Relaxed structures: BiSb3SeTe5

One point defect at a time was put into a sheet of BiSb3SeTe5: Sb vacancy (site 2 of 3); Te vacancy (site 2 of 5). The perfect cell has 20 atoms. Its lattice was held, and the atoms relaxed.

A sheet of BiSb3SeTe5, relaxed in PBEsol (VASP):
20
Lattice="0 -8.4421 0 7.3124 4.221 0 0 0 20.3723" pbc="T T F"
Te 1.279 -6.332 6.501
Te 1.279 -2.111 6.501
Te 4.839 -4.221 6.628
Te 4.839 0 6.628
Sb 2.405 -4.221 8.256
Sb 2.405 0 8.256
Bi 6.164 -2.111 8.377
Bi 6.164 2.111 8.377
Te 3.627 -6.332 10.217
Te 3.627 -2.111 10.217
Se 0.011 -4.221 10.257
Se 0.011 0 10.257
Sb 1.149 -6.332 12.08
Sb 4.922 -4.221 12.108
Sb 1.149 -2.111 12.08
Sb 4.922 0 12.108
Te 2.423 -4.221 13.744
Te 2.423 0 13.744
Te 6.087 -2.111 13.866
Te 6.087 2.111 13.866

A neutral Sb vacancy (site 2 of 3) in a sheet of BiSb3SeTe5, 20-atom cell, relaxed in PBEsol (VASP):
19
Lattice="0 -8.4421 0 7.3124 4.221 0 0 0 20.3723" pbc="T T F"
Te 1.502 -6.255 6.61
Te 4.99 -4.221 6.607
Te 1.502 -2.187 6.61
Te 4.959 0 6.604
Sb 2.502 0 8.203
Bi 6.272 -2.119 8.345
Bi 6.272 2.119 8.345
Sb 2.611 -4.221 8.524
Se 0.267 -4.221 10.064
Se 0.093 0 10.19
Te 3.815 -2.021 10.375
Te 3.815 2.021 10.375
Sb 4.827 -4.221 11.991
Sb 1.035 -6.312 12.077
Sb 1.035 -2.13 12.077
Te 5.972 -1.403 13.595
Te 5.972 1.403 13.595
Te 2.452 -4.221 13.699
Te 1.002 0 14.064

A neutral Te vacancy (site 2 of 5) in a sheet of BiSb3SeTe5, 20-atom cell, relaxed in PBEsol (VASP):
19
Lattice="0 -8.4421 0 7.3124 4.221 0 0 0 20.3723" pbc="T T F"
Te 1.278 -6.332 6.54
Te 1.246 -2.111 6.499
Te 4.876 -4.236 6.639
Te 4.876 0.015 6.639
Sb 2.42 -4.213 8.222
Sb 2.42 -0.008 8.222
Bi 6.135 -2.111 8.394
Bi 6.182 2.111 8.427
Te 3.612 -6.332 10.197
Se 0.034 -4.218 10.241
Se 0.034 -0.003 10.241
Te 3.639 -2.111 10.335
Sb 4.974 -4.264 12.052
Sb 0.945 -2.111 12.102
Sb 4.974 0.043 12.052
Sb 1.172 -6.332 12.158
Te 2.429 -4.179 13.697
Te 2.429 -0.042 13.697
Te 6.06 -2.111 13.818
